Relaxed structures: MnCo3

One point defect at a time was put into MnCo3: Mn vacancy; Co-on-Mn antisite. The perfect cell has 36 atoms. Its lattice was held, and the atoms relaxed.

A neutral Mn vacancy in MnCo3 (P-6m2), 36-atom cell, spin-polarized, relaxed in PBEsol (doubtful):
{"group": "P-6m2", "cell": {"a": 7.348, "c": 7.821}, "sites": [["Co", "1b", 0, 0, 0.5], ["Co", "1d", "1/3", "2/3", 0.5], ["Co", "1f", "2/3", "1/3", 0.5], ["Co", "6m", 0.001, 0.3328, 0.5], ["Co", "6n", 0.109, 0.218, 0.2443], ["Co", "6n", 0.1109, 0.5555, 0.2472], ["Co", "6n", 0.444, 0.222, 0.2467], ["Mn", "1c", "1/3", "2/3", 0], ["Mn", "1e", "2/3", "1/3", 0], ["Mn", "6l", 0.0007, 0.333, 0]]}

A neutral Mn vacancy in MnCo3 (P-6m2), 36-atom cell, spin-polarized, relaxed in r2SCAN (doubtful):
{"group": "P-6m2", "cell": {"a": 7.681, "c": 8.112}, "sites": [["Co", "1b", 0, 0, 0.5], ["Co", "1d", "1/3", "2/3", 0.5], ["Co", "1f", "2/3", "1/3", 0.5], ["Co", "6m", 0.0022, 0.335, 0.5], ["Co", "6n", 0.1077, 0.5538, 0.2591], ["Co", "6n", 0.1085, 0.217, 0.2584], ["Co", "6n", 0.4436, 0.2218, 0.2607], ["Mn", "1c", "1/3", "2/3", 0], ["Mn", "1e", "2/3", "1/3", 0], ["Mn", "6l", 0.3276, 0.0012, 0]]}

A neutral Co-on-Mn antisite in MnCo3 (P-6m2), 36-atom cell, spin-polarized, relaxed in PBEsol (doubtful):
{"group": "P-6m2", "cell": {"a": 7.348, "c": 7.821}, "sites": [["Co", "1a", 0, 0, 0], ["Co", "1b", 0, 0, 0.5], ["Co", "1d", "1/3", "2/3", 0.5], ["Co", "1f", "2/3", "1/3", 0.5], ["Co", "6m", 0.3335, 0, 0.5], ["Co", "6n", 0.1108, 0.5554, 0.2469], ["Co", "6n", 0.1113, 0.2227, 0.248], ["Co", "6n", 0.4448, 0.2224, 0.2469], ["Mn", "1c", "1/3", "2/3", 0], ["Mn", "1e", "2/3", "1/3", 0], ["Mn", "6l", 0.0005, 0.3332, 0]]}

A neutral Co-on-Mn antisite in MnCo3 (P-6m2), 36-atom cell, spin-polarized, relaxed in r2SCAN (doubtful):
{"group": "P-6m2", "cell": {"a": 7.681, "c": 8.112}, "sites": [["Co", "1a", 0, 0, 0], ["Co", "1b", 0, 0, 0.5], ["Co", "1d", "1/3", "2/3", 0.5], ["Co", "1f", "2/3", "1/3", 0.5], ["Co", "6m", 0.0001, 0.3342, 0.5], ["Co", "6n", 0.1092, 0.2183, 0.2606], ["Co", "6n", 0.1108, 0.5554, 0.2598], ["Co", "6n", 0.4456, 0.2228, 0.2617], ["Mn", "1c", "1/3", "2/3", 0], ["Mn", "1e", "2/3", "1/3", 0], ["Mn", "6l", 0.3283, 0.0025, 0]]}
